Relaxed structures: Hf3Pt2PdZnIn2

Films of Hf3Pt2PdZnIn2 with (010) faces were cut to different thicknesses. Each has the bulk's composition, and bare surfaces. Indices refer to the conventional cell of the ordered crystal (Amm2). On the hexagonal axes of the simpler crystal in which Zn and In aren't told apart, (010) is of the type {10-10}. The in-plane lattice was held at the bulk's, and all atoms relaxed.

Hf3Pt2PdZnIn2 (Amm2), relaxed in PBEsol:
{"group": "Amm2", "cell": {"a": 3.404, "b": 12.878, "c": 7.4}, "sites": [["Hf", "2a", 0, 0, 0.0033], ["Hf", "4d", 0, 0.1911, 0.6251], ["In", "4e", 0.5, 0.1325, 0.2821], ["Pd", "2a", 0, 0, 0.4367], ["Pt", "4e", 0.5, 0.1654, 0.9127], ["Zn", "2b", 0.5, 0, 0.6937]]}

The (010) surface of Hf3Pt2PdZnIn2 (Amm2), 6.4 Å film, relaxed in r2SCAN:
9
Lattice="7.4363 0 0 0 3.4337 0 0 0 17.928" pbc="T T F"
Hf 6.428 0 6.723
In 1.604 1.717 6.806
Pt 4.365 1.717 7.008
Pd 0.626 0 8.964
Hf 3.598 0 8.964
Zn 6.129 1.717 8.964
Pt 4.365 1.717 10.92
In 1.604 1.717 11.122
Hf 6.428 0 11.205

The (010) surface of Hf3Pt2PdZnIn2 (Amm2), 6.4 Å film, relaxed in PBEsol:
9
Lattice="7.4005 0 0 0 3.4042 0 0 0 17.928" pbc="T T F"
Hf 6.395 0 6.734
In 1.596 1.702 6.817
Pt 4.342 1.702 7.007
Pd 0.632 0 8.964
Hf 3.586 0 8.964
Zn 6.093 1.702 8.964
Pt 4.342 1.702 10.921
In 1.596 1.702 11.111
Hf 6.395 0 11.194

The (010) surface of Hf3Pt2PdZnIn2 (Amm2), 12.9 Å film, relaxed in r2SCAN:
18
Lattice="7.4363 0 0 0 3.4337 0 0 0 24.367" pbc="T T F"
Hf 6.388 0 6.727
In 1.609 1.717 6.783
Pt 4.347 1.717 6.996
Pd 0.54 0 8.898
Hf 3.68 0 8.946
Zn 6.064 1.717 9.072
In 1.619 1.717 10.635
Pt 4.36 1.717 11.102
Hf 6.542 0 11.467
Hf 2.824 0 12.9
Pt 0.641 1.717 13.265
In 5.337 1.717 13.732
Zn 2.345 1.717 15.295
Hf 7.399 0 15.422
Pd 4.258 0 15.469
Pt 0.628 1.717 17.371
Hf 2.669 0 17.64
In 5.327 1.717 17.584

The (010) surface of Hf3Pt2PdZnIn2 (Amm2), 12.9 Å film, relaxed in PBEsol:
18
Lattice="7.4005 0 0 0 3.4042 0 0 0 24.367" pbc="T T F"
Hf 6.358 0 6.756
In 1.602 1.702 6.819
Pt 4.328 1.702 7.015
Pd 0.537 0 8.913
Hf 3.654 0 8.963
Zn 6.023 1.702 9.088
In 1.617 1.702 10.649
Pt 4.339 1.702 11.112
Hf 6.521 0 11.466
Hf 2.82 0 12.901
Pt 0.639 1.702 13.255
In 5.318 1.702 13.718
Zn 2.323 1.702 15.279
Hf 7.354 0 15.404
Pd 4.237 0 15.454
Pt 0.628 1.702 17.352
In 5.302 1.702 17.548
Hf 2.657 0 17.611

The (010) surface of Hf3Pt2PdZnIn2 (Amm2), 19.3 Å film, relaxed in r2SCAN:
27
Lattice="7.4363 0 0 0 3.4337 0 0 0 30.8061" pbc="T T F"
Hf 6.378 0 6.7
In 1.597 1.717 6.753
Pt 4.333 1.717 6.977
Pd 0.538 0 8.876
Hf 3.67 0 8.932
Zn 6.06 1.717 9.045
In 1.619 1.717 10.627
Pt 4.365 1.717 11.085
Hf 6.535 0 11.433
Hf 2.797 0 12.916
Pt 0.66 1.717 13.26
In 5.349 1.717 13.707
Hf 0.006 0 15.403
Pd 4.187 0 15.403
Zn 2.294 1.717 15.403
In 5.349 1.717 17.099
Pt 0.66 1.717 17.546
Hf 2.797 0 17.89
Hf 6.535 0 19.373
Pt 4.365 1.717 19.721
In 1.619 1.717 20.179
Zn 6.06 1.717 21.761
Pd 0.538 0 21.93
Hf 3.67 0 21.874
Pt 4.333 1.717 23.829
Hf 6.378 0 24.106
In 1.597 1.717 24.053

The (010) surface of Hf3Pt2PdZnIn2 (Amm2), 19.3 Å film, relaxed in PBEsol:
27
Lattice="7.4005 0 0 0 3.4042 0 0 0 30.8061" pbc="T T F"
Hf 6.349 0 6.751
In 1.59 1.702 6.8
Pt 4.314 1.702 7.014
Pd 0.537 0 8.907
Hf 3.642 0 8.968
Zn 6.019 1.702 9.081
In 1.614 1.702 10.658
Pt 4.34 1.702 11.113
Hf 6.512 0 11.451
Hf 2.792 0 12.931
Pt 0.656 1.702 13.27
In 5.329 1.702 13.71
Pd 4.172 0 15.403
Hf 7.394 0 15.403
Zn 2.275 1.702 15.403
In 5.329 1.702 17.096
Pt 0.656 1.702 17.536
Hf 2.792 0 17.875
Hf 6.512 0 19.355
Pt 4.34 1.702 19.693
In 1.614 1.702 20.148
Zn 6.019 1.702 21.725
Hf 3.642 0 21.839
Pd 0.537 0 21.899
Pt 4.314 1.702 23.792
In 1.59 1.702 24.007
Hf 6.349 0 24.055
